Monoclinic CoZnS2 from first principles

CoZnS2 was derived from CoZnO2 (P3m1; itself made from ZnO by substitution) by replacing O by S.

The geometry is from PBEsol (VASP, 520 eV cutoff) under symmetry constraints. Single-point runs followed with LDA (Quantum ESPRESSO).

Computing times, on virtual CPUs of a shared server
Method | k-points | One run
PBEsol (VASP) | 8×7×8 | not given
LDA (Quantum ESPRESSO) | 8×7×8 | 8.2 min on 8 CPUs
One run is the wall time to compute the 8-atom cell from scratch, at fixed geometry with those k-points, plus any analysis of its bands, orbitals and charges, which differs between methods.

The relaxed crystal lies within 0.1 Å of the higher symmetry P3m1. In a test of crystals so near a higher symmetry, about one in twenty had stopped over 1 meV per atom short of its minimum. The density of states is a broadened average over interpolated bands, and can be 20% or more from the value at the Fermi level itself. The formation energy's elemental references include the S8 molecule. Bulk CoZnS2 was computed with one antiparallel order, which can lower its symmetry. At its relaxed geometry under PBEsol, the parallel order ends about 30 meV per magnetic atom higher, and no other order was tried.

{"space_group": "Cm (No. 8)", "abc_angstrom": [6.254, 3.652, 6.129], "angles": [90, 90.42, 90], "sites": [["S", "2a", 0.0036, 0, 0.1111], ["S", "2a", 0.6625, 0, 0.6378], ["Co", "2a", 0.6704, 0, 0.0004], ["Zn", "2a", 0.9968, 0, 0.4901]]}

Method | Formation energy (eV/atom) | Volume per atom (Å³) | Density of states within 0.4 eV of E_F (states/eV per atom)
PBEsol | −0.459 | 17.50 | 0.58
LDA | n/a | n/a | 0.73

It has no band gap in PBEsol, and the states at the Fermi level are mainly Co d. Local-orbital PBE in the program SIESTA disagrees on the volume per atom, giving 19.18 Å³.